Orthorhombic LaLuO2Bi2S4 from first principles

LaLuO2Bi2S4 was derived from CeOBiS2 (P4/nmm) by replacing Ce by Lu, then replacing 50% of the Lu by La in an ordered pattern.

VASP relaxed the cell in r2SCAN+D3(BJ), with PBE PAW potentials (O, S, La, Lu, Bi_d), a 520 eV cutoff, Gaussian smearing of 0.02 eV. That geometry also served for the hybrid HSE06+D3(BJ) (VASP).

Computing times, on virtual CPUs of a shared Intel Xeon server
Method | k-points | One run
r2SCAN+D3(BJ) (VASP) | 4×4×4 | 4.3 min on 16 CPUs
r2SCAN+D4 (VASP) | 4×4×4 | 11 min on 6 CPUs
mBEEF (VASP) | 4×4×4 | 7.7 min on 8 CPUs
MN15 (VASP) | 2×2×2 | 17 min on 16 CPUs
HSE06+D3(BJ) (VASP) | 2×2×2 | 11 min on 16 CPUs
One run is the wall time to compute the 20-atom cell from scratch, at fixed geometry with those k-points, plus any analysis of its bands, orbitals and charges, which differs between methods.

Spin-orbit coupling is left out of the properties listed below, though the crystal holds Bi. The formation energy's elemental references include the S8 molecule.

data_LaLuO2Bi2S4
_symmetry_space_group_name_H-M 'Imma'
_symmetry_Int_Tables_number 74
_cell_length_a 5.582
_cell_length_b 5.59
_cell_length_c 27.942
_cell_angle_alpha 90
_cell_angle_beta 90
_cell_angle_gamma 90
loop_
_atom_site_label
_atom_site_fract_x
_atom_site_fract_y
_atom_site_fract_z
O1 0.25 0.0101 0.75
S1 0 0.25 0.4462
S2 0 0.75 0.052
S3 0 0.25 0.6557
S4 0 0.25 0.157
La1 0 0.25 0.2962
Lu1 0 0.75 0.2131
Bi1 0 0.25 0.5665
Bi2 0 0.25 0.0673

Property | Method and value
Band gap (eV) | r2SCAN+D3(BJ) gives 0.98, HSE06+D3(BJ) gives 1.29
Formation energy (eV/atom) | r2SCAN+D3(BJ) gives −1.979
Volume per atom (Å³) | r2SCAN+D3(BJ) gives 21.79
Harmonic-mean electron mass (m_e) | r2SCAN+D3(BJ) gives 0.183

In r2SCAN+D3(BJ) the gap is direct in this ordered cell; the valence edge is mainly S p and Bi s; the conduction edge is mainly Bi p. MN15 typically makes a semiconductor's gap 1.1 eV too wide. The hybrid MN15 in the program VASP disagrees on the band gap, giving 3.03 eV.

At 0 K, the machine-learned potential SevenNet-0+D3(BJ) finds a vibration that is very soft or unstable. Its r2SCAN+D3(BJ) energy of mixing from LuOBiS2 and LaOBiS2 in the P4/nmm structure is +4 meV/atom.